Computed properties of CoPt3Si8 (Cmmm)

This crystal was derived from CoNi3Si8 (Cmmm; itself made from NiSi2 by substitution) by replacing Ni by Pt.

Structure relaxed by PBE in the program VASP. Also run on that structure: r2SCAN (VASP). Relaxed separately: the machine-learned potential MACE-MPA-0.

Computing times, on virtual CPUs of a shared server
Method | k-points | One run
PBE (VASP) | 5×5×8 | 3.6 min on 1 CPU
r2SCAN (VASP) | 5×5×8 | 5.9 min on 4 CPUs
MACE-MPA-0 | n/a | under 1 s on 1 CPU
One run is the wall time to compute the 12-atom cell from scratch, at fixed geometry with those k-points, plus any analysis of its bands, orbitals and charges, which differs between methods.

The density of states is a broadened average over interpolated bands, and can be 20% or more from the value at the Fermi level itself. The properties listed below are for a state with no moment on Co.

The crystal is orthorhombic (Cmmm). Its primitive cell in fractional coordinates:
a, b, c = 7.018, 7.018, 3.988 Å; α, β, γ = 90°, 90°, 109.87°
Si 0.1166 0.3535 0.5
Si 0.3535 0.1166 0.5
Si 0.6269 0.3731 0
Si 0.8857 0.1143 0
Si 0.1143 0.8857 0
Si 0.3731 0.6269 0
Si 0.6465 0.8834 0.5
Si 0.8834 0.6465 0.5
Co 0 0 0.5
Pt 0 0.5 0
Pt 0.5 0.5 0.5
Pt 0.5 0 0

Formation energy (eV/atom): PBE gives −0.452, MACE-MPA-0 gives −0.428
Volume per atom (Å³): PBE gives 15.39, MACE-MPA-0 gives 15.54
Bulk modulus (GPa): MACE-MPA-0 gives 151
Density of states within 0.4 eV of E_F (states/eV per atom): PBE gives 0.20, r2SCAN gives 0.16

It has no band gap in PBE.

At 0 K, MACE-MPA-0 finds no imaginary vibration in a supercell of 24 atoms.